Relaxed structures: YbMgSn

In YbMgSn, one Sn atom in 9 (next to 3 Mg and 6 Yb) was replaced by Ga or In. All runs used one cell of 27 atoms, in which the atoms and the lattice relaxed.

YbMgSn (P31m), relaxed in r2SCAN (our DFT code):
{"group": "P31m", "cell": {"a": 7.588, "c": 4.663}, "sites": [["Mg", "3c", 0, 0.246, 0.5001], ["Sn", "1a", 0, 0, 0.0003], ["Sn", "2b", "1/3", "2/3", 0.4999], ["Yb", "3c", 0, 0.5741, 0.9999]]}

YbMgSn (P31m), relaxed in mBEEF (VASP):
{"group": "P31m", "cell": {"a": 7.577, "c": 4.655}, "sites": [["Mg", "3c", 0, 0.2478, 0.5002], ["Sn", "1a", 0, 0, 0.0004], ["Sn", "2b", "1/3", "2/3", 0.5], ["Yb", "3c", 0, 0.5719, 0.9997]]}

Ga substituting for Sn (next to 3 Mg and 6 Yb) in YbMgSn (P31m), 1 in 9, relaxed in r2SCAN (our DFT code) (doubtful):
{"group": "R3", "cell": {"a": 13.097, "c": 13.896}, "sites": [["Ga", "3a", 0, 0, 0.4997], ["Mg", "9b", 0.0767, 0.8349, 0.4996], ["Mg", "9b", 0.0806, 0.8294, 0.8339], ["Mg", "9b", 0.0809, 0.5833, 0.8334], ["Sn", "3a", 0, 0, 0.1662], ["Sn", "3a", 0, 0, 0.834], ["Sn", "9b", 0.001, 0.667, 0.3334], ["Sn", "9b", 0.0014, 0.3344, 0.4998], ["Yb", "9b", 0.1864, 0.0466, 0.6634], ["Yb", "9b", 0.1872, 0.0474, 0.3364], ["Yb", "9b", 0.1903, 0.4747, 0.6668]]}

Ga substituting for Sn (next to 3 Mg and 6 Yb) in YbMgSn (P31m), 1 in 9, relaxed in PBEsol (our DFT code):
{"group": "R3", "cell": {"a": 12.972, "c": 13.777}, "sites": [["Ga", "3a", 0, 0, 0.8329], ["Mg", "9b", 0.0765, 0.8346, 0.833], ["Mg", "9b", 0.0803, 0.8289, 0.1675], ["Mg", "9b", 0.0809, "7/12", 0.1662], ["Sn", "3a", 0, 0, 0.1674], ["Sn", "3a", 0, 0, 0.4996], ["Sn", "9b", 0.0017, 0.6676, 0.6667], ["Sn", "9b", 0.0017, 0.3347, 0.8332], ["Yb", "9b", 0.1858, 0.0454, 0.997], ["Yb", "9b", 0.187, 0.0465, 0.6694], ["Yb", "9b", 0.1904, 0.4751, 0.0002]]}

Ga substituting for Sn (next to 3 Mg and 6 Yb) in YbMgSn (P31m), 1 in 9, relaxed in mBEEF (VASP):
{"group": "R3", "cell": {"a": 13.144, "c": 13.801}, "sites": [["Ga", "3a", 0, 0, 0.4999], ["Mg", "9b", 0.0782, 0.8353, 0.4993], ["Mg", "9b", 0.0812, 0.8304, 0.8335], ["Mg", "9b", 0.0815, 0.5832, 0.8337], ["Sn", "3a", 0, 0, 0.1672], ["Sn", "3a", 0, 0, 0.833], ["Sn", "9b", 0, 0.3325, 0.8333], ["Sn", "9b", 0.0003, 0.6662, 0.3332], ["Yb", "9b", 0.1883, 0.0467, 0.6642], ["Yb", "9b", 0.189, 0.4747, 0.6667], ["Yb", "9b", 0.1892, 0.0475, 0.336]]}

In substituting for Sn (next to 3 Mg and 6 Yb) in YbMgSn (P31m), 1 in 9, relaxed in r2SCAN (our DFT code) (doubtful):
{"group": "R3", "cell": {"a": 13.169, "c": 13.94}, "sites": [["In", "3a", 0, 0, 0.8331], ["Mg", "9b", 0.0806, 0.8318, 0.8331], ["Mg", "9b", 0.0809, 0.8299, 0.1668], ["Mg", "9b", 0.0811, 0.5837, 0.1667], ["Sn", "3a", 0, 0, 0.1673], ["Sn", "3a", 0, 0, 0.4995], ["Sn", "9b", 0.0004, 0.3328, 0.1666], ["Sn", "9b", 0.0008, 0.6672, 0], ["Yb", "9b", 0.19, 0.0483, 0.9996], ["Yb", "9b", 0.1907, 0.0491, 0.667], ["Yb", "9b", 0.1909, 0.4755, 0.0001]]}

In substituting for Sn (next to 3 Mg and 6 Yb) in YbMgSn (P31m), 1 in 9, relaxed in PBEsol (our DFT code):
{"group": "R3", "cell": {"a": 13.044, "c": 13.818}, "sites": [["In", "3a", 0, 0, 0.4996], ["Mg", "9b", 0.0806, 0.8317, 0.4994], ["Mg", "9b", 0.0808, 0.8298, 0.8338], ["Mg", "9b", 0.0811, 0.5838, 0.8335], ["Sn", "3a", 0, 0, 0.1664], ["Sn", "3a", 0, 0, 0.8339], ["Sn", "9b", 0.0001, 0.6657, 0.3334], ["Sn", "9b", 0.0004, 0.3327, 0.8333], ["Yb", "9b", 0.1895, 0.0472, 0.6664], ["Yb", "9b", 0.1905, 0.476, 0.6669], ["Yb", "9b", 0.1907, 0.0485, 0.3334]]}

In substituting for Sn (next to 3 Mg and 6 Yb) in YbMgSn (P31m), 1 in 9, relaxed in mBEEF (VASP):
{"group": "R3", "cell": {"a": 13.21, "c": 13.83}, "sites": [["In", "3a", 0, 0, 0.4991], ["Mg", "9b", 0.0814, 0.8309, 0.8334], ["Mg", "9b", 0.0815, 0.5832, 0.8335], ["Mg", "9b", 0.0818, 0.8322, 0.4997], ["Sn", "3a", 0, 0, 0.1669], ["Sn", "3a", 0, 0, 0.8333], ["Sn", "9b", 0.0005, 0.6671, 0.6666], ["Sn", "9b", 0.0005, 0.3344, 0.5], ["Yb", "9b", 0.1894, 0.4742, 0.0003], ["Yb", "9b", 0.1895, 0.4752, 0.3331], ["Yb", "9b", 0.1896, 0.4749, 0.6669]]}
